Relaxed structures: HgZnS2

A uniaxial stress strained HgZnS2 along [11-20]. Positive strain is tensile. Indices refer to the conventional cell of the ordered crystal (P63mc). The atoms and the rest of the lattice relaxed, so that the only stress is the imposed one.

HgZnS2 (P63mc), relaxed in WC (SIESTA):
{"group": "P6_3mc", "cell": {"a": 3.974, "c": 13.179}, "sites": [["Hg", "2a", 0, 0, 0.0047], ["S", "2a", 0, 0, 0.196], ["S", "2b", "1/3", "2/3", 0.4256], ["Zn", "2b", "1/3", "2/3", 0.2487]]}

HgZnS2 (P63mc), +0.8% uniaxial strain along [11-20], relaxed in r2SCAN (our DFT code):
{"group": "Cmc2_1", "cell": {"a": 3.999, "b": 6.847, "c": 13.243}, "sites": [["Hg", "4a", 0, 0.0004, 0.4943], ["S", "4a", 0, 0.0004, 0.3039], ["S", "4a", 0, 0.3361, 0.5759], ["Zn", "4a", 0, 0.334, 0.751]]}

HgZnS2 (P63mc), +0.8% uniaxial strain along [11-20], relaxed in PBEsol (our DFT code):
{"group": "Cmc2_1", "cell": {"a": 3.975, "b": 6.806, "c": 13.111}, "sites": [["Hg", "4a", 0, 0.0005, 0.4947], ["S", "4a", 0, 0.0005, 0.3038], ["S", "4a", 0, 0.3361, 0.5751], ["Zn", "4a", 0, 0.334, 0.7514]]}

HgZnS2 (P63mc), +0.8% uniaxial strain along [11-20], relaxed in WC (SIESTA):
{"group": "Cmc2_1", "cell": {"a": 4.006, "b": 6.855, "c": 13.156}, "sites": [["Hg", "4a", 0, 0.001, 0.4956], ["S", "4a", 0, 0.0009, 0.3038], ["S", "4a", 0, 0.3367, 0.5742], ["Zn", "4a", 0, 0.3336, 0.7514]]}

HgZnS2 (P63mc), +1.6% uniaxial strain along [11-20], relaxed in r2SCAN (our DFT code):
{"group": "Cmc2_1", "cell": {"a": 4.031, "b": 6.822, "c": 13.221}, "sites": [["Hg", "4a", 0, 0.0009, 0.4946], ["S", "4a", 0, 0.0009, 0.3037], ["S", "4a", 0, 0.339, 0.5756], ["Zn", "4a", 0, 0.3347, 0.7511]]}

HgZnS2 (P63mc), +1.6% uniaxial strain along [11-20], relaxed in PBEsol (our DFT code):
{"group": "Cmc2_1", "cell": {"a": 4.007, "b": 6.782, "c": 13.089}, "sites": [["Hg", "4a", 0, 0.0011, 0.495], ["S", "4a", 0, 0.0009, 0.3036], ["S", "4a", 0, 0.3391, 0.5749], ["Zn", "4a", 0, 0.3347, 0.7515]]}

HgZnS2 (P63mc), +1.6% uniaxial strain along [11-20], relaxed in WC (SIESTA):
{"group": "Cmc2_1", "cell": {"a": 4.037, "b": 6.828, "c": 13.133}, "sites": [["Hg", "4a", 0, 0.0021, 0.4959], ["S", "4a", 0, 0.0018, 0.3036], ["S", "4a", 0, 0.3402, 0.5739], ["Zn", "4a", 0, 0.334, 0.7516]]}

HgZnS2 (P63mc), +2.4% uniaxial strain along [11-20], relaxed in r2SCAN (our DFT code):
{"group": "Cmc2_1", "cell": {"a": 4.063, "b": 6.797, "c": 13.199}, "sites": [["Hg", "4a", 0, 0.0015, 0.4949], ["S", "4a", 0, 0.0013, 0.3035], ["S", "4a", 0, 0.3421, 0.5754], ["Zn", "4a", 0, 0.3353, 0.7512]]}

HgZnS2 (P63mc), +2.4% uniaxial strain along [11-20], relaxed in PBEsol (our DFT code):
{"group": "Cmc2_1", "cell": {"a": 4.039, "b": 6.757, "c": 13.066}, "sites": [["Hg", "4a", 0, 0.0017, 0.4953], ["S", "4a", 0, 0.0015, 0.3035], ["S", "4a", 0, 0.342, 0.5746], ["Zn", "4a", 0, 0.3353, 0.7516]]}

HgZnS2 (P63mc), +2.4% uniaxial strain along [11-20], relaxed in WC (SIESTA):
{"group": "Cmc2_1", "cell": {"a": 4.069, "b": 6.799, "c": 13.11}, "sites": [["Hg", "4a", 0, 0.0028, 0.4962], ["S", "4a", 0, 0.0027, 0.3035], ["S", "4a", 0, 0.3435, 0.5737], ["Zn", "4a", 0, 0.3343, 0.7517]]}

HgZnS2 (P63mc), +2.4% uniaxial strain along [11-20], other dimensions held, relaxed in r2SCAN (our DFT code):
{"group": "Cmc2_1", "cell": {"a": 4.063, "b": 6.872, "c": 13.264}, "sites": [["Hg", "4a", 0, 0.0009, 0.4952], ["S", "4a", 0, 0.0007, 0.3037], ["S", "4a", 0, 0.339, 0.5752], ["Zn", "4a", 0, 0.3346, 0.751]]}

HgZnS2 (P63mc), +2.4% uniaxial strain along [11-20], other dimensions held, relaxed in PBEsol (our DFT code):
{"group": "Cmc2_1", "cell": {"a": 4.039, "b": 6.831, "c": 13.133}, "sites": [["Hg", "4a", 0, 0.0011, 0.4956], ["S", "4a", 0, 0.0007, 0.3036], ["S", "4a", 0, 0.3391, 0.5744], ["Zn", "4a", 0, 0.3347, 0.7513]]}

HgZnS2 (P63mc), +2.4% uniaxial strain along [11-20], other dimensions held, relaxed in WC (SIESTA):
{"group": "Cmc2_1", "cell": {"a": 4.069, "b": 6.883, "c": 13.18}, "sites": [["Hg", "4a", 0, 0.0023, 0.4965], ["S", "4a", 0, 0.0011, 0.3037], ["S", "4a", 0, 0.3402, 0.5734], ["Zn", "4a", 0, 0.3345, 0.7514]]}
